Relaxed structures: PbSnSe2

In PbSnSe2, one Pb atom in 7 was replaced by Ga, In or Bi. All runs used one cell of 28 atoms, in which the atoms and the lattice relaxed.

PbSnSe2 (R-3m), relaxed in PBE (VASP):
{"group": "R-3m", "cell": {"a": 4.343, "c": 21.271}, "sites": [["Pb", "3a", 0, 0, 0], ["Se", "6c", 0, 0, 0.2474], ["Sn", "3b", 0, 0, 0.5]]}

Ga substituting for Pb in PbSnSe2 (R-3m), 1 in 7, relaxed in PBE (VASP):
{"group": "R-3", "cell": {"a": 11.434, "c": 21.085}, "sites": [["Ga", "3a", 0, 0, 0], ["Pb", "18f", 0.051, 0.2408, 0.6669], ["Se", "6c", 0, 0, 0.2479], ["Se", "18f", 0.0455, 0.2313, 0.9155], ["Se", "18f", 0.048, 0.2391, 0.4198], ["Sn", "3b", 0, 0, 0.5], ["Sn", "18f", 0.0424, 0.2375, 0.1672]]}

In substituting for Pb in PbSnSe2 (R-3m), 1 in 7, spin-polarized, relaxed in PBE (VASP):
{"group": "R-3", "cell": {"a": 11.466, "c": 21.173}, "sites": [["In", "3a", 0, 0, 0], ["Pb", "18f", 0.0494, 0.239, 0.6669], ["Se", "6c", 0, 0, 0.2475], ["Se", "18f", 0.0465, 0.2344, 0.915], ["Se", "18f", 0.0478, 0.2388, 0.4196], ["Sn", "3b", 0, 0, 0.5], ["Sn", "18f", 0.0442, 0.238, 0.1671]]}

Bi substituting for Pb in PbSnSe2 (R-3m), 1 in 7, relaxed in PBE (VASP):
{"group": "R-3", "cell": {"a": 11.468, "c": 21.343}, "sites": [["Bi", "3a", 0, 0, 0], ["Pb", "18f", 0.0466, 0.8098, 0.6666], ["Se", "6c", 0, 0, 0.2467], ["Se", "18f", 0.0433, 0.8137, 0.9156], ["Se", "18f", 0.0485, 0.8098, 0.4193], ["Sn", "3b", 0, 0, 0.5], ["Sn", "18f", 0.0512, 0.8128, 0.1664]]}
